Relaxed structures: HfCr2TiN2

Shear strain was applied to HfCr2TiN2 between [100] and [010]. The strain is the decrease of the right angle between them, in hundredths of a radian. Indices refer to the conventional cell of the ordered crystal (Pm). Only the atoms relaxed in the strained cells.

HfCr2TiN2 (Pm), spin-polarized, relaxed in PBEsol (VASP):
{"group": "Pm", "cell": {"a": 4.647, "b": 2.922, "c": 4.963, "beta": 91.95}, "sites": [["Cr", "1a", 0.7484, 0, 0.6578], ["Cr", "1b", 0.248, 0.5, 0.8349], ["Hf", "1b", 0.745, 0.5, 0.1581], ["N", "1a", 0.0171, 0, 0.9717], ["N", "1b", 0.495, 0.5, 0.5272], ["Ti", "1a", 0.2466, 0, 0.3503]]}

HfCr2TiN2 (Pm), +0.75% shear strain between [100] and [010], spin-polarized, relaxed in PBEsol (VASP):
6
Lattice="-0.169 -0.0006 4.9598 -0.011 -2.9224 0 4.6474 0.0174 -0.0002" pbc="T T T"
Hf 3.43 -1.444 0.784
Ti 1.076 -2.914 1.737
N 2.206 -1.453 2.614
Cr 3.367 0.01 3.263
Cr 1.006 -1.462 4.141
N -0.085 -0.001 4.819

HfCr2TiN2 (Pm), +1.5% shear strain between [100] and [010], spin-polarized, relaxed in PBEsol (VASP):
6
Lattice="-0.169 -0.0013 4.9598 -0.0219 -2.9224 0 4.6474 0.0349 -0.0002" pbc="T T T"
Hf 3.424 -1.426 0.783
Ti 1.065 -2.906 1.738
N 2.2 -1.445 2.615
Cr 3.367 0.02 3.262
Cr 1.001 -1.463 4.141
N -0.085 -0.002 4.819

HfCr2TiN2 (Pm), +2.25% shear strain between [100] and [010], spin-polarized, relaxed in PBEsol (VASP):
6
Lattice="-0.169 -0.0019 4.9598 -0.0329 -2.9224 0 4.6474 0.0523 -0.0002" pbc="T T T"
Hf 3.418 -1.409 0.783
Ti 1.053 -2.898 1.738
N 2.195 -1.436 2.615
Cr 3.368 0.03 3.261
Cr 0.995 -1.464 4.142
N -0.085 -0.004 4.82
